Magnetic moments of Sc2NiZn (P63cm)

The starting structure is that of Ce2RuAl (P63cm), with Ru replaced by Ni, Al replaced by Zn, and Ce replaced by Sc.

Method
VASP relaxed the atoms and the lattice in PBE, with PBE PAW potentials (Sc_sv, Ni_pv, Zn), a 520 eV cutoff, Gaussian smearing of 0.1 eV and 4×4×3 k-points along the computed cell's own vectors. The spins are collinear and spin–orbit coupling is left out, so no moment has an orbital part. An atom's moment is the part within a sphere round it, so the atoms' moments needn't add up to the cell's.

Computing times, on virtual CPUs of a shared Intel Xeon server
Method | k-points | Work | Runs | Total CPU time
PBE (VASP) | 4×4×3 | 1 cell of 24 atoms, relaxed | 7 | 5.7 h
A total includes any relaxation, mostly from another method's geometry, and further runs for band edges, spin states, other properties or references, whose cells and meshes can differ.

The PBE formation energy is against the pure elements, each relaxed by the same method, and has no fitted corrections. In a test on known compounds, such values lay typically 0.05 eV per atom from measured enthalpies, and over 0.18 in one case of ten. It doesn't show whether the crystal is stable against other compounds.

Structure
The crystal is hexagonal (P63cm). Its 24-atom cell in extended XYZ format, in Å:
24
Lattice="7.3346 0 0 -3.6673 6.3519 0 0 0 9.0642" pbc="T T T"
Sc -2.208 3.824 4.461
Sc 4.416 0 4.461
Sc 1.459 2.527 4.461
Sc -1.459 2.527 8.993
Sc 2.918 0 8.993
Sc 2.208 3.824 8.993
Sc -2.713 4.699 1.669
Sc 5.426 0 1.669
Sc 0.954 1.653 1.669
Sc -0.954 1.653 6.201
Sc 1.908 0 6.201
Sc 2.713 4.699 6.201
Ni -1.19 2.061 3.074
Ni 2.38 0 3.074
Ni 2.477 4.291 3.074
Ni -2.477 4.291 7.606
Ni 4.954 0 7.606
Ni 1.19 2.061 7.606
Zn 3.667 2.117 2.41
Zn 0 4.235 2.41
Zn 0 4.235 6.942
Zn 3.667 2.117 6.942
Zn 0 0 3.957
Zn 0 0 8.49

Spin moments in μB, in the same order of atoms:
PBE: 0.00 0.00 0.00 0.00 0.00 0.00 0.00 0.00 0.00 0.00 0.00 0.00 0.00 0.00 0.00 0.00 0.00 0.00 0.00 0.00 0.00 0.00 0.00 0.00

Results
Net spin moment of the 24-atom cell: PBE gives 0.00 μB
Formation energy: PBE gives −0.340 eV/atom
Volume: PBE gives 17.60 Å³ per atom

In PBE the state given has no atom with a moment of 0.1 μB or more, and no gap or one of under 0.1 eV. Its spins started with sizes of 1.5 μB on Ni. The crystal was first relaxed from a start with parallel spins, and two other patterns of signs were then tried at that geometry. Both ended with much the same moments as the first. An order that wasn't tried may lie lower. The relaxation kept the symmetry of the atoms and their starting spins. Any distortions of under 0.02 Å were then averaged out.